Relaxed structures: Au5Ag5Sn2

In Au5Ag5Sn2, one Sn atom in 6 was replaced by Ga or In. All runs used one cell of 36 atoms, in which the atoms and the lattice relaxed.

Au5Ag5Sn2 (C2/m), relaxed in r2SCAN:
{"group": "C2/m", "cell": {"a": 12.926, "b": 4.141, "c": 9.321, "beta": 117.98}, "sites": [["Ag", "2a", 0, 0, 0], ["Ag", "4i", 0.1719, 0, 0.505], ["Ag", "4i", 0.2449, 0, 0.2548], ["Au", "2d", 0, 0.5, 0.5], ["Au", "4i", 0.0822, 0.5, 0.255], ["Au", "4i", 0.1665, 0.5, 0.0115], ["Sn", "4i", 0.0868, 0, 0.7587]]}

Au5Ag5Sn2 (C2/m), relaxed in PBEsol:
{"group": "C2/m", "cell": {"a": 12.681, "b": 4.118, "c": 9.18, "beta": 117.29}, "sites": [["Ag", "2a", 0, 0, 0], ["Ag", "4i", 0.1717, 0, 0.5044], ["Ag", "4i", 0.2465, 0, 0.2532], ["Au", "2d", 0, 0.5, 0.5], ["Au", "4i", 0.0833, 0.5, 0.254], ["Au", "4i", 0.1664, 0.5, 0.0089], ["Sn", "4i", 0.0858, 0, 0.7562]]}

Au5Ag5Sn2 (C2/m), relaxed in r2SCAN+rVV10:
{"group": "C2/m", "cell": {"a": 12.797, "b": 4.127, "c": 9.23, "beta": 117.65}, "sites": [["Ag", "2a", 0, 0, 0], ["Ag", "4i", 0.1718, 0, 0.5048], ["Ag", "4i", 0.2458, 0, 0.2542], ["Au", "2d", 0, 0.5, 0.5], ["Au", "4i", 0.0827, 0.5, 0.2546], ["Au", "4i", 0.1667, 0.5, 0.0104], ["Sn", "4i", 0.0861, 0, 0.7577]]}

Au5Ag5Sn2 (C2/m), relaxed in HSE06:
{"group": "C2/m", "cell": {"a": 12.901, "b": 4.163, "c": 9.32, "beta": 117.7}, "sites": [["Ag", "2a", 0, 0, 0], ["Ag", "4i", 0.1712, 0, 0.5046], ["Ag", "4i", 0.246, 0, 0.2539], ["Au", "2d", 0, 0.5, 0.5], ["Au", "4i", 0.0813, 0.5, 0.2538], ["Au", "4i", 0.1675, 0.5, 0.0109], ["Sn", "4i", 0.0859, 0, 0.758]]}

Ga substituting for Sn in Au5Ag5Sn2 (C2/m), 1 in 6, relaxed in r2SCAN:
36
Lattice="-6.3967 -6.244 0.0046 -6.3967 6.244 0.0046 4.2613 0 -8.1891" pbc="T T T"
Au -6.441 -2.044 -8.139
Au -0.05 0 -8.087
Au -6.441 2.044 -8.139
Sn -4.272 -2.069 -6.208
Sn 2.15 0 -6.203
Sn -4.272 2.069 -6.208
Au -2.164 -4.162 -6.092
Ag -0.063 -2.098 -6.119
Ag -6.486 0 -6.088
Au -2.163 0 -6.108
Ag -0.063 2.098 -6.119
Au -2.164 4.162 -6.092
Ag -6.439 -2.09 -4.117
Ag -2.078 -2.081 -4.052
Au -4.267 0 -4.091
Ag -0.022 0 -4.133
Ag -6.439 2.09 -4.117
Ag -2.078 2.081 -4.052
Au -4.258 -4.23 -4.039
Ag -8.515 0 -4.001
Au -4.258 4.23 -4.039
Au -6.333 -4.203 -2.075
Ag -8.478 -2.094 -2.069
Au -6.392 0 -2.072
Ag -2.055 0 -2.08
Ag -8.478 2.094 -2.069
Au -6.333 4.203 -2.075
Sn -4.264 -2.074 -1.978
Ga -10.693 0 -1.971
Sn -4.264 2.074 -1.978
Au -8.582 0 -0.158
Au -8.471 -4.17 -0.076
Au -8.471 4.17 -0.076
Ag -6.406 -2.082 0
Ag -12.753 0 -0.017
Ag -6.406 2.082 0

Ga substituting for Sn in Au5Ag5Sn2 (C2/m), 1 in 6, relaxed in PBEsol:
36
Lattice="-6.2958 -6.1806 -0.0103 -6.2958 6.1806 -0.0103 4.1751 0 -8.1219" pbc="T T T"
Au -6.352 -2.024 -8.111
Au -0.061 0 -8.052
Au -6.352 2.024 -8.111
Au -2.13 -4.121 -6.066
Sn -4.221 -2.057 -6.149
Ag -0.061 -2.073 -6.083
Ag -6.377 0 -6.07
Au -2.13 0 -6.073
Sn 2.098 0 -6.145
Sn -4.221 2.057 -6.149
Ag -0.061 2.073 -6.083
Au -2.13 4.121 -6.066
Ag -6.349 -2.069 -4.098
Au -4.21 0 -4.072
Ag -0.03 0 -4.092
Ag -6.349 2.069 -4.098
Au -4.201 -4.185 -4.025
Ag -2.059 -2.061 -4.034
Ag -8.39 0 -4.005
Ag -2.059 2.061 -4.034
Au -4.201 4.185 -4.025
Au -6.257 -4.155 -2.07
Ag -8.367 -2.062 -2.066
Au -6.3 0 -2.068
Ag -2.048 0 -2.062
Ag -8.367 2.062 -2.066
Au -6.257 4.155 -2.07
Sn -4.202 -2.059 -1.993
Ga -10.514 0 -1.996
Sn -4.202 2.059 -1.993
Au -8.346 -4.123 -0.083
Ag -12.552 0 -0.05
Au -8.43 0 -0.139
Au -8.346 4.123 -0.083
Ag -6.305 -2.06 -0.014
Ag -6.305 2.06 -0.014

Ga substituting for Sn in Au5Ag5Sn2 (C2/m), 1 in 6, relaxed in HSE06:
36
Lattice="-6.3783 -6.2881 0.0018 -6.3783 6.2881 0.0018 4.2454 0 -8.2076" pbc="T T T"
Au -6.415 -2.067 -8.155
Au -6.415 2.067 -8.155
Au -0.036 0 -8.11
Sn -4.257 -2.08 -6.223
Sn 2.147 0 -6.211
Sn -4.257 2.08 -6.223
Au -2.173 -4.19 -6.12
Ag -0.054 -2.106 -6.135
Ag -6.457 0 -6.115
Au -2.167 0 -6.131
Ag -0.054 2.106 -6.135
Au -2.173 4.19 -6.12
Au -4.249 -4.244 -4.063
Ag -6.418 -2.104 -4.131
Ag -2.083 -2.094 -4.063
Au -4.257 0 -4.105
Ag -0.01 0 -4.131
Ag -6.418 2.104 -4.131
Ag -2.083 2.094 -4.063
Au -4.249 4.244 -4.063
Ag -8.501 0 -4.02
Au -6.305 -4.228 -2.074
Ag -8.468 -2.104 -2.074
Au -6.359 0 -2.075
Ag -2.061 0 -2.079
Ag -8.468 2.104 -2.074
Au -6.305 4.228 -2.074
Sn -4.26 -2.089 -1.989
Ga -10.668 0 -1.981
Sn -4.26 2.089 -1.989
Au -8.558 0 -0.156
Au -2.082 -2.091 -0.082
Au -2.082 2.091 -0.082
Ag -6.387 -2.095 -0.004
Ag -12.718 0 -0.021
Ag -6.387 2.095 -0.004

In substituting for Sn in Au5Ag5Sn2 (C2/m), 1 in 6, relaxed in r2SCAN:
36
Lattice="-6.4134 -6.2555 0.0067 -6.4134 6.2555 0.0067 4.2752 0 -8.2164" pbc="T T T"
Au -6.461 -2.073 -8.133
Au -0.049 0 -8.114
Au -6.461 2.073 -8.133
Sn -4.277 -2.08 -6.221
Sn 2.141 0 -6.224
Sn -4.277 2.08 -6.221
Au -2.165 -4.17 -6.121
Ag -0.072 -2.089 -6.128
Ag -6.486 0 -6.126
Au -2.159 0 -6.106
Ag -0.072 2.089 -6.128
Au -2.165 4.17 -6.121
Au -4.276 -4.185 -4.094
Ag -6.46 -2.085 -4.14
Ag -2.088 -2.09 -4.058
Ag -8.515 0 -4.056
Au -4.276 0 -4.098
Ag -0.031 0 -4.135
Ag -6.46 2.085 -4.14
Ag -2.088 2.09 -4.058
Au -4.276 4.185 -4.094
Au -6.376 -4.173 -2.082
Ag -8.492 -2.077 -2.074
Au -6.398 0 -2.086
Ag -2.056 0 -2.081
Ag -8.492 2.077 -2.074
Au -6.376 4.173 -2.082
Sn -4.274 -2.081 -1.978
In -10.695 0 -2.001
Sn -4.274 2.081 -1.978
Au -8.502 -4.167 -0.079
Au -8.523 0 -0.088
Au -8.502 4.167 -0.079
Ag -6.416 -2.083 0.007
Ag -12.816 0 0.003
Ag -6.416 2.083 0.007

In substituting for Sn in Au5Ag5Sn2 (C2/m), 1 in 6, relaxed in PBEsol:
36
Lattice="-6.304 -6.1951 -0.006 -6.304 6.1951 -0.006 4.1861 0 -8.155" pbc="T T T"
Au -6.359 -2.054 -8.106
Au -0.056 0 -8.082
Au -6.359 2.054 -8.106
Sn -4.217 -2.061 -6.168
Sn 2.091 0 -6.164
Sn -4.217 2.061 -6.168
Au -2.128 -4.13 -6.093
Ag -0.065 -2.068 -6.098
Ag -6.37 0 -6.104
Au -2.122 0 -6.082
Ag -0.065 2.068 -6.098
Au -2.128 4.13 -6.093
Au -4.211 -4.142 -4.077
Ag -6.357 -2.065 -4.12
Ag -8.38 0 -4.052
Au -4.212 0 -4.079
Ag -0.037 0 -4.102
Ag -6.357 2.065 -4.12
Au -4.211 4.142 -4.077
Ag -2.063 -2.067 -4.045
Ag -2.063 2.067 -4.045
Au -6.286 -4.13 -2.074
Ag -8.367 -2.06 -2.071
Au -6.301 0 -2.078
Ag -2.045 0 -2.064
Ag -8.367 2.06 -2.071
Au -6.286 4.13 -2.074
Sn -4.205 -2.064 -1.994
In -10.515 0 -2.018
Sn -4.205 2.064 -1.994
Au -8.365 -4.126 -0.079
Au -8.38 0 -0.088
Au -8.365 4.126 -0.079
Ag -6.307 -2.063 -0.005
Ag -12.599 0 -0.021
Ag -6.307 2.063 -0.005

In substituting for Sn in Au5Ag5Sn2 (C2/m), 1 in 6, relaxed in r2SCAN+rVV10:
36
Lattice="-6.3568 -6.2181 0.0024 -6.3568 6.2181 0.0024 4.232 0 -8.1715" pbc="T T T"
Au -6.404 -2.061 -8.102
Au -0.048 0 -8.084
Au -6.404 2.061 -8.102
Sn -4.24 -2.065 -6.182
Sn 2.12 0 -6.182
Sn -4.24 2.065 -6.182
Au -2.143 -4.145 -6.095
Ag -0.066 -2.075 -6.099
Ag -6.424 0 -6.1
Au -2.137 0 -6.082
Ag -0.066 2.075 -6.099
Au -2.143 4.145 -6.095
Au -4.239 -4.157 -4.077
Ag -6.404 -2.074 -4.121
Au -4.243 0 -4.076
Ag -0.031 0 -4.11
Ag -6.404 2.074 -4.121
Au -4.239 4.157 -4.077
Ag -2.074 -2.075 -4.042
Ag -8.445 0 -4.043
Ag -2.074 2.075 -4.042
Au -6.328 -4.147 -2.071
Ag -8.427 -2.067 -2.068
Au -6.35 0 -2.077
Ag -2.048 0 -2.068
Ag -8.427 2.067 -2.068
Au -6.328 4.147 -2.071
Sn -4.24 -2.069 -1.979
In -10.606 0 -2.004
Sn -4.24 2.069 -1.979
Au -8.434 -4.142 -0.074
Au -8.453 0 -0.087
Au -8.434 4.142 -0.074
Ag -6.36 -2.071 0.002
Ag -12.704 0 -0.004
Ag -6.36 2.071 0.002

In substituting for Sn in Au5Ag5Sn2 (C2/m), 1 in 6, relaxed in HSE06:
36
Lattice="-6.3955 -6.3007 0.004 -6.3955 6.3007 0.004 4.2598 0 -8.2333" pbc="T T T"
Au -6.432 -2.091 -8.152
Au -6.432 2.091 -8.152
Au -0.038 0 -8.134
Sn -4.259 -2.095 -6.231
Ag -6.451 0 -6.15
Sn 2.139 0 -6.232
Sn -4.259 2.095 -6.231
Au -2.173 -4.2 -6.146
Ag -0.06 -2.103 -6.146
Au -2.166 0 -6.133
Ag -0.06 2.103 -6.146
Au -2.173 4.2 -6.146
Ag -6.435 -2.099 -4.151
Ag -6.435 2.099 -4.151
Au -4.266 -4.211 -4.106
Ag -2.094 -2.104 -4.072
Ag -8.499 0 -4.075
Au -4.265 0 -4.108
Ag -0.024 0 -4.142
Ag -2.094 2.104 -4.072
Au -4.266 4.211 -4.106
Au -6.351 -4.199 -2.079
Ag -8.483 -2.093 -2.079
Au -6.37 0 -2.084
Ag -2.065 0 -2.082
Ag -8.483 2.093 -2.079
Au -6.351 4.199 -2.079
Sn -4.271 -2.096 -1.989
In -10.674 0 -2.009
Sn -4.271 2.096 -1.989
Au -2.099 -2.104 -0.086
Au -8.507 0 -0.088
Au -2.099 2.104 -0.086
Ag -6.398 -2.099 0.004
Ag -12.783 0 0.002
Ag -6.398 2.099 0.004
